Crystal record: Ti2PtCu (P4/mmm)

The starting structure is that of CuZr (Pm-3m), with half of the Cu replaced by Pt and Zr replaced by Ti in one ordered arrangement.

Method
VASP relaxed the cell in PBEsol, with PBE PAW potentials (Ti_sv, Cu, Pt), a 500 eV cutoff, Gaussian smearing of 0.1 eV. A copy was also relaxed with the machine-learned potential MACE-MPA-0.

Computing times, on virtual CPUs of a shared server
Method | k-points | One run
PBEsol (VASP) | 12×12×7 | not given
r2SCAN (GPAW) | 12×12×7 | 2.9 min on 4 CPUs
MACE-MPA-0 | n/a | under 1 s on 1 CPU
One run is the wall time to compute the 4-atom cell from scratch, at fixed geometry with those k-points, plus any analysis of its bands, orbitals and charges, which differs between methods.

A machine-learned potential finds that this structure, once disturbed, distorts and gains at least 49 meV per atom. The density of states is a broadened average over interpolated bands, and can be 20% or more from the value at the Fermi level itself. The Fermi velocity is from interpolated bands, which at times puts it 10 to 20% too low.

Structure
Tetragonal, P4/mmm (No. 123), with a = 3.191 Å, c = 5.755 Å
Ti 2h (1/2, 1/2, 0.258)
Cu 1b (0, 0, 1/2)
Pt 1a (0, 0, 0)

Properties
Property | Method and value
Formation energy (eV/atom) | PBEsol gives −0.465, MACE-MPA-0 gives −0.467
Volume per atom (Å³) | PBEsol gives 14.65, MACE-MPA-0 gives 15.18
Density of states at E_F (states/eV per atom) | PBEsol gives 1.20
Mean Fermi velocity (10⁵ m/s) | PBEsol gives 2.9

It has no band gap in PBEsol, and the states at the Fermi level are mainly Ti d. The force field EAM has no result, as it relaxes the crystal to another structure.

Stability
At 0 K, MACE-MPA-0 finds almost no stiffness against one strain.